Relaxed structures: RhCr3S6

In RhCr3S6, one Cr atom in 9 (site 2 of 2) was replaced by Zn or Sn. All runs used one cell of 30 atoms, in which the atoms and the lattice relaxed.

RhCr3S6 (R-3), spin-polarized, relaxed in PBEsol:
{"group": "R-3", "cell": {"a": 5.741, "c": 16.74}, "sites": [["Cr", "3a", 0, 0, 0], ["Cr", "6c", 0, 0, 0.324], ["Rh", "3b", 0, 0, 0.5], ["S", "18f", 0.0047, 0.3437, 0.2524]]}

RhCr3S6 (R-3), spin-polarized, relaxed in HSE06:
{"group": "R-3", "cell": {"a": 5.953, "c": 16.789}, "sites": [["Cr", "3a", 0, 0, 0], ["Cr", "6c", 0, 0, 0.3215], ["Rh", "3b", 0, 0, 0.5], ["S", "18f", 0.0104, 0.6913, 0.5875]]}

Zn substituting for Cr (site 2 of 2) in RhCr3S6 (R-3), 1 in 9, spin-polarized, relaxed in PBEsol:
30
Lattice="-5.806 0 0 -2.903 -5.0281 0 0 0 16.4433" pbc="T T T"
Cr 0 0 0.011
Cr -5.806 -3.352 0.164
S -3.819 -3.317 1.336
S -1.024 -1.649 1.336
S -3.866 -0.063 1.336
Rh -2.903 -1.676 2.768
S -1.934 -3.295 4.185
S -4.79 -1.706 4.185
S -1.985 -0.027 4.185
Cr 0 0 5.365
Cr -5.806 -3.352 5.519
Cr -2.903 -1.676 5.687
S -6.823 -4.998 6.852
S -3.872 -3.409 6.852
S -6.723 -1.648 6.852
Rh 0 0 8.32
S -1.927 -3.268 9.525
S -4.77 -1.725 9.525
S -2.012 -0.035 9.525
Cr -5.806 -3.352 10.792
Cr -2.903 -1.676 10.89
Zn 0 0 11.159
S -6.671 -5.018 12.264
S -3.931 -3.268 12.264
S -6.816 -1.77 12.264
Rh -5.806 -3.352 13.662
S -4.83 -4.962 15.113
S -7.688 -3.392 15.113
S -4.9 -1.702 15.113
Cr -2.903 -1.676 16.269

Zn substituting for Cr (site 2 of 2) in RhCr3S6 (R-3), 1 in 9, spin-polarized, relaxed in HSE06:
30
Lattice="-5.9979 0 0 -2.999 -5.1943 0 0 0 16.5661" pbc="T T T"
Cr 0 0 0.01
Cr -5.998 -3.463 0.206
S -3.889 -3.38 1.318
S -1.126 -1.679 1.318
S -3.981 -0.136 1.318
Rh -2.999 -1.731 2.787
S -2.012 -3.327 4.249
S -4.874 -1.788 4.249
S -2.11 -0.079 4.249
Cr 0 0 5.364
Cr -5.998 -3.463 5.567
Cr -2.999 -1.731 5.772
S -7.126 -5.141 6.875
S -3.981 -3.601 6.875
S -6.887 -1.647 6.875
Rh 0 0 8.409
S -2.056 -3.425 9.597
S -4.937 -1.702 9.597
S -2.004 -0.068 9.597
Cr -5.998 -3.463 10.698
Cr -2.999 -1.731 11.01
Zn 0 0 11.501
S -6.822 -5.091 12.288
S -4.176 -3.363 12.288
S -6.996 -1.935 12.288
Rh -5.998 -3.463 13.782
S -5.003 -5.058 15.254
S -7.877 -3.527 15.254
S -5.114 -1.804 15.254
Cr -2.999 -1.731 16.362

Sn substituting for Cr (site 2 of 2) in RhCr3S6 (R-3), 1 in 9, spin-polarized, relaxed in PBEsol:
30
Lattice="-5.8482 0 0 -2.9241 -5.0647 0 0 0 16.7956" pbc="T T T"
Cr 0 0 0.097
Cr -5.848 -3.376 0.239
S -3.84 -3.33 1.391
S -1.045 -1.661 1.391
S -3.888 -0.074 1.391
Rh -2.924 -1.688 2.822
S -1.95 -3.307 4.247
S -4.813 -1.722 4.247
S -2.009 -0.035 4.247
Cr 0 0 5.394
Cr -5.848 -3.376 5.567
Cr -2.924 -1.688 5.743
S -6.883 -5.033 6.896
S -3.896 -3.445 6.896
S -6.765 -1.652 6.896
Rh 0 0 8.307
S -1.982 -3.384 9.726
S -4.864 -1.657 9.726
S -1.927 -0.024 9.726
Cr -5.848 -3.376 10.956
Cr -2.924 -1.688 11.034
Sn 0 0 11.5
S -6.549 -5.027 12.563
S -4.069 -3.158 12.563
S -6.927 -1.944 12.563
Rh -5.848 -3.376 14.11
S -4.86 -4.986 15.54
S -7.737 -3.428 15.54
S -4.948 -1.715 15.54
Cr -2.924 -1.688 16.677

Sn substituting for Cr (site 2 of 2) in RhCr3S6 (R-3), 1 in 9, spin-polarized, relaxed in HSE06:
30
Lattice="-6.0154 0 0 -3.0077 -5.2095 0 0 0 16.9187" pbc="T T T"
Cr 0 0 0.078
Cr -6.015 -3.473 0.252
S -3.901 -3.38 1.368
S -1.138 -1.688 1.368
S -3.984 -0.141 1.368
Rh -3.008 -1.736 2.834
S -2.017 -3.336 4.302
S -4.888 -1.795 4.302
S -2.118 -0.079 4.302
Cr 0 0 5.4
Cr -6.015 -3.473 5.61
Cr -3.008 -1.736 5.813
S -7.149 -5.159 6.924
S -3.989 -3.612 6.924
S -6.909 -1.648 6.924
Rh 0 0 8.388
S -2.08 -3.536 9.845
S -5.031 -1.64 9.845
S -1.913 -0.033 9.845
Cr -6.015 -3.473 11.05
Cr -3.008 -1.736 11.154
Sn 0 0 11.59
S -6.771 -5.145 12.639
S -4.19 -3.291 12.639
S -7.085 -1.983 12.639
Rh -6.015 -3.473 14.174
S -5.013 -5.067 15.662
S -7.897 -3.544 15.662
S -5.136 -1.808 15.662
Cr -3.008 -1.736 16.757
